Crystal record: Mg2Cd3ZnS6 (P-4m2)

Mg2Cd3ZnS6 was built from Mg2Cd3ZnTe6 (P-4m2; itself made from MgCdTe2 by substitution) by replacing Te by S.

Method
We optimised the atoms and lattice with plane-wave r2SCAN in our DFT code, keeping the symmetry. We then ran the hybrid HSE06 (VASP) on the result.

Computing times, on virtual CPUs of a shared AMD EPYC server
Method | k-points | One run
r2SCAN (our DFT code) | 6×6×2 | 47 s on 1 CPU
HSE06 (VASP) | 4×4×1 | not given
DD-r2SCANH (VASP) | 4×4×1 | not given
One run is the wall time to compute the 12-atom cell from scratch, at fixed geometry with those k-points, plus any analysis of its bands, orbitals and charges, which differs between methods. One run of DD-r2SCANH (VASP) leaves out the run for its permittivity.

The formation energy's elemental references include the S8 molecule. For the thermal conductivity, force constants were fitted to randomly displaced supercells, with k-meshes of their own, for the phonons' Boltzmann equation with three-phonon, four-phonon and isotope scattering. The crystal is perfect, ordered and at its 0 K volume, and conduction and scattering by electrons are left out. With r2SCAN or PBEsol, half of about 90 measured crystals came within a fifth and nine in ten within a factor of 2, not counting the softest and most anharmonic, for which no value is given. A random alloy can conduct several times less than an ordered one, and tens of times less if its masses differ widely. A learned potential lacks long-range dipole forces, and is typically 10 to 25% from DFT.

Structure
The crystal is tetragonal (P-4m2). Its primitive cell in POSCAR format:
Mg2Cd3ZnS6
1.0
4.0394 0 0
0 4.0394 0
0 0 17.2226
Mg Zn Cd S
2 1 3 6
Direct
0.5 0.5 0.1695
0.5 0.5 0.8305
0.5 0.5 0.5
0 0 0
0 0 0.3391
0 0 0.6609
0 0.5 0.0892
0.5 0 0.2499
0 0.5 0.428
0.5 0 0.572
0 0.5 0.7501
0.5 0 0.9108

Properties
Property | Method and value
Band gap (eV) | r2SCAN gives 2.34, HSE06 gives 2.93
Formation energy (eV/atom) | r2SCAN gives −1.125
Volume per atom (Å³) | r2SCAN gives 23.42
Mean lattice thermal conductivity at 300 K (W/(m K)) | r2SCAN gives 9.96

In r2SCAN the gap is direct; the valence edge is mainly S p; the conduction edge is mainly Cd s and S s.

Stability
At 0 K, r2SCAN finds no imaginary vibration at the zone centre.